Relaxed structures from a DFT study of Ca on Mo's site in MoS2 (P63/mmc)

They can include metastable forms and reference structures, such as a clean host or a free molecule. Learned potentials proposed many of the starting structures, and made any amorphous part.

A periodic cell (CaMo17S36, charge -2), relaxed in r2SCAN+rVV10:
54
Lattice="9.5196 0 0 4.7598 8.2442 0 0 0 12.4361" pbc="T T T"
S 1.755 0.815 1.498
S 7.762 0.818 1.492
S 4.757 0.912 1.541
S 9.516 3.866 1.504
S 7.959 6.428 1.534
S 11.093 6.418 1.537
S 3.169 3.665 1.57
S 6.367 3.66 1.571
S 4.764 6.438 1.572
Mo 3.214 1.799 3.103
Mo 6.289 1.8 3.104
Ca 9.507 1.821 3.102
Mo 4.765 4.585 3.104
Mo 11.096 4.638 3.105
Mo 7.944 4.66 3.105
Mo 6.42 7.295 3.102
Mo 9.518 7.327 3.104
Mo 12.631 7.292 3.103
S 3.17 3.664 4.639
S 6.366 3.659 4.637
S 4.765 6.437 4.635
S 1.755 0.813 4.706
S 7.765 0.817 4.714
S 4.757 0.91 4.668
S 9.516 3.862 4.705
S 7.957 6.428 4.675
S 11.095 6.417 4.671
S 3.173 1.832 7.768
S 6.346 1.831 7.768
S 9.52 1.832 7.769
S 4.76 4.581 7.769
S 7.933 4.58 7.768
S 11.105 4.58 7.767
S 6.346 7.329 7.769
S 9.52 7.329 7.769
S 12.691 7.329 7.767
Mo 1.592 0.92 9.326
Mo 4.763 0.921 9.325
Mo 7.936 0.919 9.325
Mo 3.177 3.667 9.325
Mo 6.35 3.667 9.326
Mo 9.524 3.67 9.325
Mo 4.763 6.417 9.325
Mo 7.936 6.416 9.325
Mo 11.111 6.415 9.325
S 3.173 1.831 10.884
S 6.346 1.83 10.883
S 9.52 1.832 10.882
S 4.76 4.58 10.882
S 7.932 4.58 10.881
S 11.107 4.58 10.882
S 6.346 7.329 10.883
S 9.521 7.328 10.882
S 12.692 7.329 10.883

A periodic cell (CaMo17S36, charge -2, atomic moments summing to 1.6 μB), relaxed in r2SCAN+rVV10:
54
Lattice="9.5196 0 0 4.7598 8.2442 0 0 0 12.4361" pbc="T T T"
S 1.766 0.815 1.478
S 7.788 0.835 1.485
S 4.775 0.9 1.52
S 9.521 3.875 1.48
S 7.953 6.427 1.527
S 11.096 6.44 1.523
S 3.138 3.646 1.581
S 6.356 3.664 1.572
S 4.762 6.424 1.573
Mo 3.244 1.761 3.105
Mo 6.289 1.798 3.103
Ca 9.529 1.836 3.103
Mo 4.746 4.573 3.104
Mo 7.919 4.659 3.104
Mo 11.077 4.678 3.104
Mo 6.406 7.277 3.104
Mo 9.522 7.333 3.104
Mo 12.637 7.296 3.105
S 3.137 3.646 4.627
S 6.356 3.663 4.635
S 4.762 6.423 4.637
S 1.767 0.815 4.729
S 7.79 0.833 4.723
S 4.777 0.898 4.689
S 9.521 3.873 4.728
S 7.953 6.426 4.682
S 11.097 6.438 4.685
S 3.174 1.832 7.768
S 6.346 1.831 7.769
S 9.519 1.833 7.768
S 4.758 4.58 7.767
S 7.931 4.579 7.769
S 11.105 4.58 7.768
S 6.345 7.328 7.77
S 9.519 7.329 7.769
S 12.692 7.33 7.767
Mo 1.591 0.919 9.325
Mo 4.763 0.92 9.326
Mo 7.937 0.92 9.325
Mo 3.177 3.667 9.325
Mo 6.349 3.667 9.325
Mo 9.523 3.669 9.325
Mo 4.762 6.415 9.325
Mo 7.935 6.415 9.325
Mo 11.111 6.416 9.324
S 3.173 1.831 10.883
S 6.347 1.83 10.883
S 9.52 1.832 10.882
S 4.759 4.579 10.883
S 7.931 4.579 10.88
S 11.106 4.58 10.881
S 6.345 7.328 10.881
S 9.52 7.327 10.881
S 12.692 7.329 10.881

A periodic cell (CaMo17S36, atomic moments summing to 1.7 μB), relaxed in r2SCAN+rVV10:
54
Lattice="9.5196 0 0 4.7598 8.2442 0 0 0 12.4361" pbc="T T T"
S 1.765 0.806 1.495
S 7.77 0.822 1.492
S 4.765 0.904 1.538
S 9.514 3.879 1.497
S 7.957 6.426 1.523
S 11.092 6.426 1.533
S 3.161 3.658 1.572
S 6.364 3.659 1.572
S 4.764 6.432 1.569
Mo 3.221 1.783 3.106
Mo 6.291 1.793 3.109
Ca 9.517 1.83 3.107
Mo 4.761 4.582 3.105
Mo 7.936 4.665 3.108
Mo 11.087 4.65 3.104
Mo 6.421 7.286 3.103
Mo 9.519 7.329 3.105
Mo 12.628 7.298 3.101
S 3.159 3.66 4.638
S 6.363 3.66 4.642
S 4.762 6.433 4.639
S 1.766 0.806 4.715
S 7.768 0.822 4.719
S 4.763 0.902 4.674
S 9.514 3.88 4.715
S 7.956 6.429 4.688
S 11.095 6.427 4.675
S 3.174 1.83 7.771
S 6.345 1.829 7.771
S 9.52 1.83 7.771
S 4.76 4.579 7.772
S 7.933 4.579 7.77
S 11.106 4.579 7.769
S 6.346 7.327 7.772
S 9.519 7.328 7.772
S 12.693 7.329 7.77
Mo 1.592 0.92 9.325
Mo 4.764 0.921 9.325
Mo 7.937 0.92 9.324
Mo 3.177 3.668 9.324
Mo 6.351 3.668 9.324
Mo 9.524 3.669 9.322
Mo 4.764 6.417 9.324
Mo 7.936 6.416 9.324
Mo 11.111 6.416 9.323
S 3.172 1.832 10.879
S 6.346 1.832 10.878
S 9.519 1.833 10.877
S 4.758 4.58 10.876
S 7.932 4.581 10.875
S 11.105 4.582 10.876
S 6.346 7.329 10.877
S 9.519 7.327 10.876
S 12.69 7.329 10.876

A periodic cell (CaMo17S36, charge -1, atomic moments summing to 0.8 μB), relaxed in r2SCAN+rVV10:
54
Lattice="9.5196 0 0 4.7598 8.2442 0 0 0 12.4361" pbc="T T T"
S 1.776 0.799 1.493
S 7.779 0.829 1.497
S 4.772 0.906 1.537
S 9.514 3.886 1.499
S 7.961 6.425 1.514
S 11.097 6.433 1.534
S 3.143 3.65 1.577
S 6.354 3.666 1.568
S 4.763 6.431 1.57
Mo 3.23 1.769 3.104
Mo 6.297 1.806 3.104
Ca 9.523 1.83 3.104
Mo 4.747 4.578 3.104
Mo 7.914 4.667 3.106
Mo 11.071 4.665 3.105
Mo 6.425 7.266 3.103
Mo 9.518 7.327 3.104
Mo 12.636 7.302 3.104
S 3.143 3.649 4.632
S 6.354 3.665 4.642
S 4.764 6.431 4.638
S 1.777 0.798 4.713
S 7.78 0.827 4.711
S 4.773 0.904 4.673
S 9.514 3.884 4.712
S 7.96 6.425 4.695
S 11.098 6.432 4.675
S 3.174 1.831 7.77
S 6.346 1.831 7.77
S 9.52 1.831 7.77
S 4.758 4.58 7.77
S 7.931 4.58 7.77
S 11.106 4.58 7.769
S 6.346 7.328 7.772
S 9.52 7.329 7.771
S 12.692 7.329 7.769
Mo 1.592 0.919 9.326
Mo 4.764 0.921 9.325
Mo 7.937 0.92 9.325
Mo 3.177 3.667 9.325
Mo 6.35 3.667 9.325
Mo 9.524 3.669 9.324
Mo 4.763 6.416 9.324
Mo 7.936 6.416 9.325
Mo 11.111 6.416 9.325
S 3.173 1.831 10.881
S 6.346 1.831 10.881
S 9.519 1.833 10.879
S 4.758 4.58 10.879
S 7.932 4.58 10.878
S 11.106 4.581 10.88
S 6.345 7.327 10.88
S 9.52 7.328 10.879
S 12.691 7.329 10.88

A periodic cell (CaMo17S36, charge -1, atomic moments summing to 2.5 μB), relaxed in r2SCAN+rVV10:
54
Lattice="9.5196 0 0 4.7598 8.2442 0 0 0 12.4361" pbc="T T T"
S 1.756 0.818 1.48
S 7.778 0.828 1.479
S 4.766 0.9 1.529
S 9.518 3.866 1.48
S 7.953 6.426 1.529
S 11.092 6.43 1.529
S 3.159 3.658 1.572
S 6.362 3.661 1.571
S 4.763 6.431 1.572
Mo 3.229 1.785 3.105
Mo 6.286 1.792 3.105
Ca 9.52 1.832 3.104
Mo 4.757 4.579 3.104
Mo 7.939 4.655 3.104
Mo 11.093 4.653 3.104
Mo 6.414 7.295 3.104
Mo 9.521 7.331 3.104
Mo 12.627 7.296 3.104
S 3.158 3.658 4.637
S 6.362 3.661 4.637
S 4.763 6.43 4.637
S 1.757 0.817 4.729
S 7.779 0.827 4.73
S 4.767 0.898 4.681
S 9.518 3.865 4.729
S 7.953 6.426 4.68
S 11.093 6.429 4.68
S 3.174 1.831 7.771
S 6.346 1.831 7.77
S 9.52 1.832 7.769
S 4.759 4.58 7.769
S 7.932 4.579 7.77
S 11.106 4.58 7.769
S 6.345 7.328 7.771
S 9.518 7.328 7.771
S 12.693 7.329 7.769
Mo 1.591 0.92 9.325
Mo 4.764 0.921 9.325
Mo 7.937 0.92 9.325
Mo 3.178 3.668 9.325
Mo 6.349 3.667 9.324
Mo 9.524 3.669 9.324
Mo 4.763 6.415 9.325
Mo 7.935 6.415 9.325
Mo 11.111 6.416 9.324
S 3.172 1.832 10.881
S 6.347 1.831 10.88
S 9.519 1.832 10.88
S 4.759 4.58 10.88
S 7.932 4.579 10.878
S 11.106 4.581 10.879
S 6.345 7.328 10.88
S 9.519 7.327 10.878
S 12.692 7.329 10.879

A periodic cell (CaMo17S36, charge -4), relaxed in r2SCAN+rVV10:
54
Lattice="9.5196 0 0 4.7598 8.2442 0 0 0 12.4361" pbc="T T T"
S 1.746 0.814 1.482
S 7.771 0.813 1.47
S 4.762 0.888 1.524
S 9.519 3.825 1.484
S 7.947 6.406 1.547
S 11.091 6.411 1.529
S 3.159 3.643 1.579
S 6.354 3.646 1.573
S 4.761 6.421 1.585
Mo 3.232 1.771 3.11
Mo 6.274 1.784 3.105
Ca 9.502 1.796 3.108
Mo 4.756 4.568 3.108
Mo 7.936 4.625 3.105
Mo 11.091 4.635 3.107
Mo 6.405 7.284 3.113
Mo 9.519 7.315 3.109
Mo 12.624 7.27 3.112
S 3.158 3.644 4.638
S 6.359 3.646 4.635
S 4.759 6.417 4.642
S 1.748 0.813 4.74
S 7.774 0.81 4.748
S 4.766 0.887 4.692
S 9.519 3.822 4.73
S 7.949 6.402 4.671
S 11.091 6.406 4.689
S 3.174 1.815 7.769
S 6.345 1.814 7.764
S 9.518 1.819 7.763
S 4.763 4.571 7.759
S 7.93 4.563 7.77
S 11.104 4.566 7.769
S 6.339 7.311 7.769
S 9.519 7.316 7.766
S 12.691 7.321 7.76
Mo 1.586 0.904 9.325
Mo 4.765 0.904 9.33
Mo 7.937 0.905 9.327
Mo 6.345 3.644 9.325
Mo 3.183 3.655 9.327
Mo 9.522 3.65 9.33
Mo 4.753 6.403 9.329
Mo 7.936 6.404 9.327
Mo 11.111 6.406 9.325
S 3.171 1.817 10.889
S 6.35 1.813 10.896
S 9.52 1.816 10.892
S 4.766 4.567 10.895
S 7.926 4.563 10.883
S 11.106 4.568 10.883
S 6.34 7.314 10.886
S 9.521 7.315 10.89
S 12.69 7.317 10.89

A periodic cell (CaMo17S36, charge -3, atomic moments summing to 0.8 μB), relaxed in r2SCAN+rVV10:
54
Lattice="9.5196 0 0 4.7598 8.2442 0 0 0 12.4361" pbc="T T T"
S 1.746 0.825 1.486
S 7.773 0.826 1.479
S 4.761 0.909 1.529
S 9.519 3.853 1.489
S 7.955 6.427 1.538
S 11.095 6.423 1.531
S 3.167 3.663 1.572
S 6.365 3.661 1.571
S 4.764 6.435 1.575
Mo 3.223 1.794 3.104
Mo 6.285 1.8 3.103
Ca 9.508 1.822 3.103
Mo 4.763 4.584 3.104
Mo 11.096 4.644 3.104
Mo 7.942 4.653 3.103
Mo 6.413 7.298 3.105
Mo 9.52 7.33 3.104
Mo 12.631 7.29 3.105
S 3.167 3.663 4.636
S 6.366 3.66 4.634
S 4.765 6.434 4.637
S 1.748 0.823 4.721
S 7.775 0.824 4.729
S 4.762 0.906 4.679
S 9.519 3.85 4.719
S 7.955 6.426 4.67
S 11.096 6.42 4.678
S 3.174 1.832 7.766
S 6.346 1.83 7.765
S 9.519 1.833 7.766
S 4.76 4.582 7.763
S 7.932 4.579 7.767
S 11.105 4.58 7.765
S 6.344 7.328 7.767
S 9.52 7.33 7.766
S 12.692 7.331 7.763
Mo 1.591 0.919 9.324
Mo 4.764 0.921 9.326
Mo 7.937 0.92 9.325
Mo 3.179 3.668 9.325
Mo 6.349 3.666 9.325
Mo 9.523 3.669 9.326
Mo 4.762 6.416 9.325
Mo 7.936 6.416 9.325
Mo 11.112 6.416 9.324
S 3.173 1.831 10.886
S 6.348 1.83 10.887
S 9.52 1.832 10.884
S 4.762 4.58 10.887
S 7.931 4.579 10.882
S 11.107 4.581 10.883
S 6.345 7.329 10.884
S 9.521 7.328 10.885
S 12.692 7.33 10.884

A periodic cell (CaMo37S76, charge -2), relaxed in r2SCAN+rVV10:
114
Lattice="-11.1062 -8.2442 0 1.5866 -13.7404 0 -3.1732 -5.4962 12.4361" pbc="T T T"
S -9.52 -18.077 1.517
S -4.794 -15.603 1.547
S -1.659 -15.63 1.548
S -7.925 -15.482 1.548
S -3.248 -12.86 1.547
S -0.206 -12.942 1.514
S -9.527 -12.773 1.545
S -6.345 -12.822 1.54
S -7.857 -10.123 1.546
S -4.712 -10.09 1.547
S -9.305 -7.446 1.518
S -6.254 -7.363 1.545
S -0.009 -7.23 1.546
S -6.385 -18.344 1.579
S -1.544 -10.094 1.578
S -11.109 -10.026 1.577
S -3.133 -7.332 1.55
S -4.783 -4.607 1.551
S -1.596 -4.542 1.55
Mo -6.239 -20.216 3.108
Ca -9.52 -20.149 3.107
Mo -4.788 -17.428 3.108
Mo -7.94 -17.285 3.108
Mo -3.228 -14.691 3.108
Mo -0.103 -14.706 3.107
Mo -9.523 -14.582 3.108
Mo -6.342 -14.628 3.108
Mo -1.682 -11.967 3.107
Mo -11.113 -11.868 3.108
Mo -7.91 -11.92 3.108
Mo -4.78 -11.918 3.108
Mo -9.413 -9.211 3.108
Mo -6.282 -9.187 3.108
Mo -3.135 -9.168 3.108
Mo 0.004 -9.035 3.108
Mo -4.715 -6.434 3.108
Mo -1.583 -6.361 3.108
Mo -3.212 -3.687 3.108
S -6.385 -18.345 4.638
S -1.544 -10.095 4.637
S -11.11 -10.026 4.638
S -7.72 -21.187 4.697
S -3.196 -18.347 4.666
S -9.52 -18.079 4.698
S -4.794 -15.603 4.669
S -1.659 -15.63 4.667
S -11.115 -15.475 4.67
S -7.925 -15.482 4.667
S -3.248 -12.86 4.668
S -0.206 -12.942 4.7
S -9.527 -12.773 4.67
S -6.345 -12.822 4.676
S -7.857 -10.123 4.669
S -4.712 -10.09 4.669
S -6.255 -7.363 4.671
S -3.133 -7.333 4.666
S -1.596 -4.542 4.666
S -11.107 -22.903 7.769
S -9.518 -20.152 7.761
S -6.342 -20.151 7.767
S -11.108 -17.401 7.766
S -7.93 -17.402 7.765
S -4.757 -17.405 7.771
S -1.586 -17.404 7.777
S -12.693 -14.653 7.774
S -9.519 -14.655 7.77
S -6.344 -14.656 7.771
S -3.17 -14.656 7.771
S -11.107 -11.908 7.772
S -7.933 -11.909 7.77
S -4.759 -11.907 7.769
S -1.588 -11.907 7.766
S -9.519 -9.162 7.767
S -6.346 -9.159 7.768
S -3.172 -9.159 7.768
S -4.758 -6.41 7.773
Mo -9.52 -23.816 9.327
Mo -11.107 -21.069 9.32
Mo -7.932 -21.069 9.321
Mo -12.693 -18.321 9.325
Mo -9.519 -18.32 9.319
Mo -6.346 -18.32 9.325
Mo -3.173 -18.322 9.333
Mo -11.106 -15.573 9.326
Mo -7.932 -15.572 9.326
Mo -4.759 -15.573 9.326
Mo -1.586 -15.572 9.332
Mo -12.692 -12.824 9.334
Mo -9.519 -12.824 9.327
Mo -6.346 -12.825 9.327
Mo -3.173 -12.824 9.326
Mo -7.933 -10.077 9.325
Mo -4.76 -10.076 9.325
Mo -6.346 -7.329 9.326
Mo -3.173 -7.329 9.327
S -11.104 -22.896 10.884
S -7.932 -22.899 10.881
S -12.691 -20.152 10.881
S -9.518 -20.151 10.875
S -6.346 -20.152 10.881
S -11.104 -17.406 10.879
S -7.934 -17.405 10.879
S -4.762 -17.403 10.886
S -1.586 -17.403 10.892
S -12.691 -14.658 10.887
S -9.519 -14.656 10.884
S -6.345 -14.656 10.884
S -3.174 -14.653 10.886
S -11.103 -11.906 10.887
S -7.931 -11.907 10.883
S -4.759 -11.906 10.882
S -6.347 -9.16 10.882
S -3.173 -9.16 10.883
S -4.76 -6.415 10.887

A periodic cell (CaMo37S76, atomic moments summing to 1.7 μB), relaxed in r2SCAN+rVV10:
114
Lattice="-11.1062 -8.2442 0 1.5866 -13.7404 0 -3.1732 -5.4962 12.4361" pbc="T T T"
S -9.52 -18.067 1.507
S -4.794 -15.607 1.543
S -1.665 -15.634 1.544
S -7.925 -15.476 1.543
S -3.254 -12.863 1.543
S -0.212 -12.95 1.508
S -9.531 -12.773 1.543
S -6.344 -12.821 1.542
S -7.853 -10.125 1.543
S -4.709 -10.086 1.544
S -9.3 -7.449 1.508
S -6.25 -7.364 1.544
S -3.136 -7.334 1.548
S -0.013 -7.224 1.543
S -4.784 -4.605 1.547
S -1.595 -4.542 1.547
S -6.389 -18.347 1.58
S -1.538 -10.098 1.58
S -11.107 -10.021 1.58
Mo -6.23 -20.228 3.109
Ca -9.518 -20.149 3.11
Mo -4.785 -17.43 3.109
Mo -7.944 -17.269 3.109
Mo -3.232 -14.695 3.108
Mo -0.123 -14.715 3.108
Mo -9.524 -14.581 3.108
Mo -6.339 -14.633 3.109
Mo -1.693 -11.982 3.109
Mo -11.115 -11.869 3.108
Mo -7.916 -11.921 3.108
Mo -4.778 -11.912 3.109
Mo -9.397 -9.213 3.109
Mo -6.279 -9.19 3.109
Mo -3.134 -9.168 3.109
Mo 0.012 -9.019 3.109
Mo -4.714 -6.429 3.109
Mo -1.592 -6.361 3.109
Mo -3.21 -3.693 3.108
S -6.389 -18.347 4.638
S -1.538 -10.098 4.638
S -11.107 -10.021 4.638
S -7.713 -21.19 4.711
S -3.197 -18.345 4.67
S -9.52 -18.067 4.711
S -4.794 -15.606 4.674
S -1.665 -15.634 4.673
S -11.119 -15.468 4.674
S -7.925 -15.476 4.674
S -3.255 -12.864 4.674
S -0.214 -12.95 4.711
S -9.531 -12.773 4.674
S -6.344 -12.821 4.675
S -7.853 -10.126 4.675
S -4.709 -10.087 4.674
S -6.249 -7.364 4.675
S -3.136 -7.334 4.67
S -1.595 -4.542 4.67
S -11.108 -22.905 7.771
S -9.519 -20.152 7.762
S -6.342 -20.152 7.769
S -11.108 -17.401 7.769
S -7.93 -17.401 7.769
S -4.757 -17.406 7.774
S -1.586 -17.405 7.78
S -12.693 -14.653 7.775
S -9.519 -14.655 7.772
S -6.344 -14.656 7.773
S -3.171 -14.657 7.775
S -11.108 -11.908 7.774
S -7.932 -11.909 7.772
S -4.759 -11.908 7.772
S -1.589 -11.907 7.769
S -9.519 -9.163 7.769
S -6.346 -9.159 7.771
S -3.171 -9.159 7.772
S -4.758 -6.41 7.775
Mo -9.519 -23.816 9.327
Mo -11.106 -21.068 9.321
Mo -7.932 -21.069 9.32
Mo -12.692 -18.32 9.326
Mo -9.519 -18.319 9.32
Mo -6.346 -18.32 9.326
Mo -3.173 -18.321 9.334
Mo -11.105 -15.571 9.327
Mo -7.932 -15.572 9.327
Mo -4.759 -15.572 9.328
Mo -1.586 -15.571 9.333
Mo -12.692 -12.824 9.334
Mo -9.519 -12.823 9.327
Mo -6.345 -12.824 9.328
Mo -3.172 -12.824 9.327
Mo -7.932 -10.076 9.326
Mo -4.759 -10.075 9.326
Mo -6.346 -7.328 9.327
Mo -3.172 -7.327 9.329
S -11.103 -22.896 10.883
S -7.933 -22.899 10.88
S -12.69 -20.153 10.88
S -9.518 -20.152 10.874
S -6.348 -20.153 10.88
S -11.104 -17.405 10.879
S -7.934 -17.405 10.879
S -4.763 -17.404 10.885
S -1.586 -17.404 10.892
S -12.691 -14.659 10.885
S -9.519 -14.656 10.882
S -6.345 -14.656 10.883
S -3.174 -14.653 10.885
S -11.102 -11.906 10.885
S -7.932 -11.907 10.882
S -4.759 -11.906 10.882
S -6.346 -9.16 10.881
S -3.172 -9.159 10.882
S -4.761 -6.415 10.885

A periodic cell (CaMo37S76, charge -1, atomic moments summing to 0.8 μB), relaxed in r2SCAN+rVV10:
114
Lattice="-11.1062 -8.2442 0 1.5866 -13.7404 0 -3.1732 -5.4962 12.4361" pbc="T T T"
S -9.522 -18.067 1.509
S -4.802 -15.608 1.544
S -1.667 -15.629 1.547
S -7.933 -15.471 1.54
S -3.249 -12.861 1.548
S -0.197 -12.939 1.52
S -9.539 -12.773 1.545
S -6.348 -12.823 1.54
S -7.863 -10.126 1.545
S -4.717 -10.094 1.543
S -9.296 -7.454 1.507
S -6.25 -7.372 1.54
S -3.142 -7.333 1.55
S -0.02 -7.234 1.549
S -4.795 -4.604 1.548
S -1.606 -4.543 1.547
S -6.407 -18.356 1.586
S -1.555 -10.088 1.572
S -11.111 -10.029 1.576
Mo -6.229 -20.245 3.108
Ca -9.503 -20.143 3.107
Mo -4.797 -17.43 3.108
Mo -7.964 -17.259 3.108
Mo -3.238 -14.696 3.108
Mo -0.114 -14.702 3.108
Mo -9.528 -14.582 3.108
Mo -6.347 -14.632 3.108
Mo -1.676 -11.963 3.108
Mo -11.127 -11.87 3.108
Mo -7.919 -11.922 3.108
Mo -4.783 -11.918 3.108
Mo -9.419 -9.227 3.108
Mo -6.283 -9.193 3.108
Mo -3.144 -9.171 3.108
Mo -0.016 -9.042 3.108
Mo -4.722 -6.431 3.108
Mo -1.595 -6.36 3.108
Mo -3.22 -3.691 3.108
S -6.407 -18.356 4.63
S -1.555 -10.088 4.644
S -11.111 -10.029 4.64
S -7.71 -21.195 4.708
S -3.208 -18.345 4.668
S -9.522 -18.068 4.707
S -4.801 -15.607 4.673
S -1.667 -15.629 4.668
S -11.126 -15.478 4.667
S -7.934 -15.471 4.676
S -3.249 -12.861 4.668
S -0.197 -12.938 4.696
S -9.539 -12.773 4.67
S -6.349 -12.823 4.676
S -7.863 -10.126 4.671
S -4.717 -10.094 4.673
S -6.25 -7.371 4.676
S -3.142 -7.333 4.667
S -1.606 -4.543 4.669
S -11.108 -22.904 7.77
S -9.519 -20.153 7.76
S -6.342 -20.151 7.768
S -11.109 -17.401 7.766
S -7.929 -17.401 7.767
S -4.757 -17.406 7.773
S -1.586 -17.405 7.779
S -12.693 -14.653 7.774
S -9.52 -14.655 7.77
S -6.344 -14.656 7.772
S -3.171 -14.658 7.773
S -11.108 -11.908 7.773
S -7.933 -11.909 7.771
S -4.759 -11.908 7.771
S -1.589 -11.908 7.767
S -9.519 -9.163 7.767
S -6.346 -9.159 7.77
S -3.172 -9.158 7.77
S -4.758 -6.41 7.774
Mo -9.519 -23.816 9.326
Mo -11.106 -21.068 9.32
Mo -7.931 -21.069 9.32
Mo -12.692 -18.32 9.325
Mo -9.519 -18.319 9.318
Mo -6.346 -18.32 9.326
Mo -3.173 -18.32 9.334
Mo -11.106 -15.572 9.326
Mo -7.932 -15.572 9.326
Mo -4.759 -15.572 9.328
Mo -1.586 -15.571 9.333
Mo -12.692 -12.824 9.334
Mo -9.519 -12.824 9.327
Mo -6.345 -12.824 9.327
Mo -3.172 -12.824 9.326
Mo -7.933 -10.076 9.326
Mo -4.759 -10.075 9.326
Mo -6.346 -7.327 9.327
Mo -3.172 -7.327 9.329
S -11.103 -22.896 10.883
S -7.933 -22.899 10.88
S -12.69 -20.153 10.88
S -9.518 -20.151 10.873
S -6.348 -20.153 10.88
S -11.104 -17.406 10.878
S -7.935 -17.405 10.879
S -4.763 -17.404 10.886
S -1.586 -17.404 10.893
S -12.691 -14.659 10.886
S -9.519 -14.657 10.882
S -6.345 -14.656 10.883
S -3.174 -14.654 10.885
S -11.102 -11.906 10.885
S -7.932 -11.907 10.882
S -4.759 -11.907 10.882
S -6.347 -9.161 10.882
S -3.172 -9.16 10.883
S -4.761 -6.415 10.887

A periodic cell (CaMo37S76, charge -3, atomic moments summing to 0.8 μB), relaxed in r2SCAN+rVV10:
114
Lattice="-11.1062 -8.2442 0 1.5866 -13.7404 0 -3.1732 -5.4962 12.4361" pbc="T T T"
S -9.52 -18.094 1.501
S -4.794 -15.6 1.55
S -1.653 -15.621 1.548
S -7.93 -15.491 1.547
S -3.238 -12.858 1.545
S -0.192 -12.934 1.498
S -9.526 -12.775 1.547
S -6.345 -12.822 1.542
S -7.866 -10.115 1.544
S -4.716 -10.091 1.549
S -9.32 -7.438 1.501
S -6.266 -7.361 1.545
S -0.007 -7.241 1.544
S -6.384 -18.344 1.579
S -1.546 -10.093 1.579
S -11.11 -10.029 1.579
S -3.136 -7.333 1.552
S -4.782 -4.606 1.552
S -1.597 -4.544 1.552
Mo -6.244 -20.208 3.108
Ca -9.52 -20.149 3.108
Mo -4.786 -17.426 3.108
Mo -7.934 -17.292 3.108
Mo -3.223 -14.687 3.108
Mo -0.094 -14.708 3.108
Mo -9.523 -14.588 3.108
Mo -6.348 -14.63 3.108
Mo -1.68 -11.958 3.108
Mo -11.113 -11.87 3.108
Mo -7.909 -11.914 3.108
Mo -4.776 -11.921 3.108
Mo -9.423 -9.213 3.108
Mo -6.288 -9.185 3.108
Mo -3.138 -9.168 3.108
Mo -0.002 -9.042 3.108
Mo -4.72 -6.436 3.108
Mo -1.58 -6.364 3.108
Mo -3.212 -3.682 3.108
S -6.384 -18.344 4.637
S -1.546 -10.093 4.637
S -11.11 -10.029 4.638
S -7.734 -21.178 4.715
S -3.196 -18.346 4.665
S -9.52 -18.094 4.715
S -4.794 -15.6 4.667
S -1.653 -15.621 4.669
S -11.113 -15.485 4.672
S -7.93 -15.492 4.67
S -3.237 -12.858 4.671
S -0.192 -12.934 4.717
S -9.526 -12.776 4.669
S -6.345 -12.822 4.675
S -7.865 -10.115 4.672
S -4.716 -10.091 4.667
S -6.266 -7.362 4.671
S -3.136 -7.333 4.665
S -1.597 -4.544 4.665
S -11.107 -22.903 7.768
S -9.519 -20.152 7.759
S -6.342 -20.15 7.767
S -11.108 -17.402 7.766
S -7.929 -17.403 7.765
S -4.757 -17.405 7.771
S -1.586 -17.404 7.777
S -12.693 -14.653 7.773
S -9.52 -14.655 7.769
S -6.344 -14.656 7.77
S -3.17 -14.657 7.771
S -11.107 -11.908 7.771
S -7.933 -11.909 7.77
S -4.759 -11.907 7.77
S -1.587 -11.907 7.766
S -9.519 -9.162 7.766
S -6.346 -9.159 7.768
S -3.172 -9.159 7.768
S -4.758 -6.409 7.772
Mo -9.519 -23.816 9.326
Mo -11.106 -21.069 9.32
Mo -7.932 -21.069 9.32
Mo -12.693 -18.321 9.326
Mo -9.52 -18.32 9.319
Mo -6.345 -18.32 9.328
Mo -3.173 -18.321 9.334
Mo -11.106 -15.573 9.327
Mo -7.933 -15.572 9.325
Mo -4.759 -15.573 9.327
Mo -1.586 -15.572 9.332
Mo -12.692 -12.824 9.334
Mo -9.52 -12.824 9.328
Mo -6.346 -12.825 9.327
Mo -3.172 -12.824 9.326
Mo -7.933 -10.076 9.325
Mo -4.759 -10.076 9.326
Mo -6.346 -7.328 9.327
Mo -3.173 -7.329 9.327
S -11.103 -22.897 10.885
S -7.932 -22.898 10.882
S -12.69 -20.153 10.883
S -9.518 -20.152 10.876
S -6.347 -20.152 10.883
S -11.105 -17.406 10.88
S -7.935 -17.404 10.88
S -4.761 -17.402 10.888
S -1.586 -17.403 10.894
S -12.692 -14.658 10.887
S -9.519 -14.657 10.885
S -6.346 -14.656 10.885
S -3.174 -14.654 10.887
S -11.103 -11.906 10.888
S -7.932 -11.907 10.884
S -4.759 -11.907 10.883
S -6.346 -9.16 10.883
S -3.172 -9.16 10.885
S -4.759 -6.414 10.889

A periodic cell (CaMo17S36, net moment 2 μB), relaxed in HSE06:
54
Lattice="9.5196 0 0 4.7598 8.2442 0 0 0 12.4361" pbc="T T T"
S 1.772 0.806 1.513
S 7.761 0.816 1.508
S 9.516 3.886 1.517
S 7.955 6.427 1.54
S 11.089 6.428 1.548
S 4.763 0.899 1.552
S 3.156 3.656 1.592
S 6.365 3.654 1.594
S 4.759 6.435 1.593
Mo 3.232 1.774 3.105
Mo 6.28 1.78 3.107
Ca 9.514 1.827 3.107
Mo 4.759 4.579 3.105
Mo 7.944 4.673 3.107
Mo 11.085 4.664 3.105
Mo 6.43 7.29 3.104
Mo 9.52 7.329 3.105
Mo 12.613 7.294 3.103
S 3.156 3.656 4.619
S 6.365 3.654 4.619
S 4.759 6.435 4.616
S 1.773 0.805 4.697
S 7.76 0.816 4.704
S 4.762 0.897 4.659
S 9.517 3.886 4.696
S 7.955 6.428 4.67
S 11.09 6.427 4.662
S 3.175 1.832 7.791
S 6.346 1.832 7.79
S 9.521 1.832 7.788
S 4.761 4.581 7.789
S 7.933 4.581 7.79
S 11.108 4.581 7.789
S 6.347 7.329 7.791
S 9.521 7.33 7.79
S 12.694 7.329 7.79
Mo 1.591 0.92 9.325
Mo 4.764 0.921 9.325
Mo 7.937 0.92 9.324
Mo 3.178 3.668 9.324
Mo 6.35 3.668 9.324
Mo 9.524 3.669 9.323
Mo 4.764 6.416 9.324
Mo 7.937 6.416 9.324
Mo 11.111 6.416 9.323
S 3.174 1.833 10.859
S 6.347 1.833 10.858
S 9.52 1.834 10.859
S 4.76 4.581 10.858
S 7.934 4.582 10.856
S 11.107 4.582 10.857
S 6.347 7.329 10.858
S 9.521 7.329 10.857
S 12.693 7.329 10.857
